Relaxed structures: SrLa

The outermost plane of Sr on both faces of a (11-20) film of SrLa was replaced by Na, Ca or Ba. The film has 12 atoms in its cell. They relaxed, at the in-plane lattice that an earlier step gave it.

A (11-20) film of SrLa, about 12 Å thick, relaxed in PBEsol (Quantum ESPRESSO):
12
Lattice="6.4394 0 0 0 6.6735 0 0 0 22.6355" pbc="T T F"
Sr 0 3.506 6.091
La 3.22 1.186 7.17
Sr 0 0.025 8.381
La 3.22 4.383 8.495
Sr 0 3.287 10.194
La 3.22 0.96 10.382
La 3.22 4.297 12.253
Sr 0 6.624 12.442
La 3.22 1.047 14.141
Sr 0 3.361 14.255
La 3.22 4.522 15.465
Sr 0 0.169 16.544

A (11-20) film of SrLa, about 12 Å thick, with Na for the outermost Sr, relaxed in PBEsol (Quantum ESPRESSO):
12
Lattice="6.4394 0 0 0 6.6735 0 0 0 23.4798" pbc="T T F"
Na 0 3.372 6.677
La 3.22 1.518 7.765
Sr 0 6.585 8.667
La 3.22 4.425 8.939
Sr 0 3.162 10.601
La 3.22 0.959 10.819
La 3.22 4.296 12.66
Sr 0 6.499 12.879
La 3.22 1.088 14.541
Sr 0 3.248 14.813
La 3.22 4.854 15.715
Na 0 0.035 16.803

A (11-20) film of SrLa, about 12 Å thick, with Ca for the outermost Sr, relaxed in PBEsol (Quantum ESPRESSO):
12
Lattice="6.4394 0 0 0 6.6735 0 0 0 23.4798" pbc="T T F"
Ca 0 3.387 6.808
La 3.22 1.275 7.588
Sr 0 0 8.771
La 3.22 4.401 8.929
Sr 0 3.279 10.642
La 3.22 1.005 10.791
La 3.22 4.342 12.689
Sr 0 6.616 12.838
La 3.22 1.064 14.551
Sr 0 3.337 14.709
La 3.22 4.612 15.892
Ca 0 0.05 16.672

A (11-20) film of SrLa, about 12 Å thick, with Ba for the outermost Sr, relaxed in PBEsol (Quantum ESPRESSO):
12
Lattice="6.4394 0 0 0 6.6735 0 0 0 23.4798" pbc="T T F"
Ba 0 3.629 6.303
La 3.22 1.137 7.521
Sr 0 0.015 8.834
La 3.22 4.393 8.925
Sr 0 3.272 10.595
La 3.22 0.902 10.842
La 3.22 4.239 12.638
Sr 0 6.608 12.885
La 3.22 1.056 14.555
Sr 0 3.351 14.646
La 3.22 4.473 15.958
Ba 0 0.292 17.176
